Relaxed structures: HfO2

The amount of Si in strained HfO2 was varied, by putting it in place of one Hf atom in cells of 48, 24 and 12 atoms. In each cell the atoms and the lattice normal to the strained plane relaxed.

Si substituting for Hf in HfO2 (P42/nmc), under +3% of biaxial strain in the (001) plane, 6.25% Si, relaxed in PBEsol (VASP):
{"group": "I-4", "cell": {"a": 10.348, "c": 10.126}, "sites": [["Hf", "2c", 0, 0.5, 0.25], ["Hf", "4e", 0, 0, 0.2247], ["Hf", "8g", 0.0012, 0.7339, 0.0117], ["Hf", "8g", 0.0254, 0.2367, 0.479], ["Hf", "8g", 0.2282, 0.2604, 0.7562], ["O", "8g", 0.0703, 0.3768, 0.8307], ["O", "8g", 0.0907, 0.6109, 0.416], ["O", "8g", 0.0964, 0.8847, 0.3599], ["O", "8g", 0.1045, 0.1552, 0.157], ["O", "8g", 0.1122, 0.1381, 0.899], ["O", "8g", 0.126, 0.6411, 0.1641], ["O", "8g", 0.1269, 0.8221, 0.6026], ["O", "8g", 0.1546, 0.339, 0.5862], ["Si", "2d", 0, 0.5, 0.75]]}

Si substituting for Hf in HfO2 (P42/nmc), under +3% of biaxial strain in the (001) plane, 12.5% Si, relaxed in PBEsol (VASP):
{"group": "I-4m2", "cell": {"a": 7.317, "c": 9.835}, "sites": [["Hf", "2c", 0, 0.5, 0.25], ["Hf", "4e", 0, 0, 0.2506], ["Hf", "8g", 0.2435, 0.2435, 0.5], ["O", "8i", 0, 0.1959, 0.6051], ["O", "8i", 0, 0.207, 0.1062], ["O", "8i", 0, 0.282, 0.3676], ["O", "8i", 0, 0.3124, 0.8535], ["Si", "2d", 0, 0.5, 0.75]]}

Si substituting for Hf in HfO2 (P42/nmc), under +3% of biaxial strain in the (001) plane, 25% Si, relaxed in PBEsol (VASP) (doubtful):
{"group": "I-42m", "cell": {"a": 5.174, "c": 9.971}, "sites": [["Hf", "2a", 0, 0, 0], ["Hf", "4d", 0, 0.5, 0.25], ["O", "8i", 0.1879, 0.1879, 0.8393], ["O", "8i", 0.1995, 0.1995, 0.5868], ["Si", "2b", 0, 0, 0.5]]}
